Orthorhombic Sr3SnO4 from first principles

This crystal was built from PbO (Pbcm) by replacing 75% of the Pb by Sr in an ordered pattern, then replacing Pb by Sn.

How was it computed?
The geometry is from HSE06 (our DFT code, 420 eV cutoff) under symmetry constraints. Single-point runs followed with G0W0@PBE (VASP). Values from r2SCAN (our DFT code) follow a separate relaxation.

Computing times, on virtual CPUs of a shared Intel Xeon server
Method | k-points | One run
HSE06 (our DFT code) | 5×5×5 | 3 min on 2 CPUs
r2SCAN (our DFT code) | 5×5×5 | 86 s on 1 CPU
r2SCAN+rVV10 (our DFT code) | 5×5×5 | 37 s on 1 CPU
N12-SX (VASP) | 3×3×3 | not given
G0W0@PBE (VASP) | 4×4×4 | not given
evGW0@r2SCAN (VASP) | 2×2×2 | not given
One run is the wall time to compute the 8-atom cell from scratch, at fixed geometry with those k-points, plus any analysis of its bands, orbitals and charges, which differs between methods. Semilocal runs correct the energies, forces and stresses of N12-SX (VASP) for a coarse k-mesh, and a single run's time leaves them out.

A machine-learned potential finds that this structure, once disturbed, distorts and gains at least 17 meV per atom. The G0W0@PBE gap is rough, as its basis and k-mesh aren't fully converged.

What does the calculation predict?
Property | Method and value
Band gap (eV) | HSE06 gives 2.83, G0W0@PBE gives 3.11, r2SCAN gives 2.32
Formation energy (eV/atom) | HSE06 gives −2.365, r2SCAN gives −2.570
Volume per atom (Å³) | HSE06 gives 17.07, r2SCAN gives 17.09
Harmonic-mean electron mass (m_e) | r2SCAN gives 1.228

In HSE06 the gap is indirect. The self-consistent evGW0@r2SCAN in the program VASP gives a band gap of 3.40 eV. Local-orbital LDA in the program SIESTA disagrees on the harmonic-mean electron mass, giving 0.872 m_e. VdW-DF2 in the program VASP disagrees on the volume per atom, giving 18.42 Å³.

What is known of its stability?
At 0 K, HSE06 finds it unstable, with imaginary vibration at the zone centre (down to 245i cm⁻¹).

Where are the atoms?
The crystal is orthorhombic (Amm2). Its primitive cell in extended XYZ format, in Å:
8
Lattice="-5.2244 0.0762 0 0.0926 -5.2241 0 0 0 5.0045" pbc="T T T"
O -0.809 -0.011 1.251
O -4.042 -0.067 3.753
O -1.343 -2.676 3.753
O -3.904 -2.058 1.251
Sr -1.324 -2.657 1.251
Sr -3.939 -2.614 3.753
Sr -1.365 -0.048 3.753
Sn -3.986 -0.011 1.251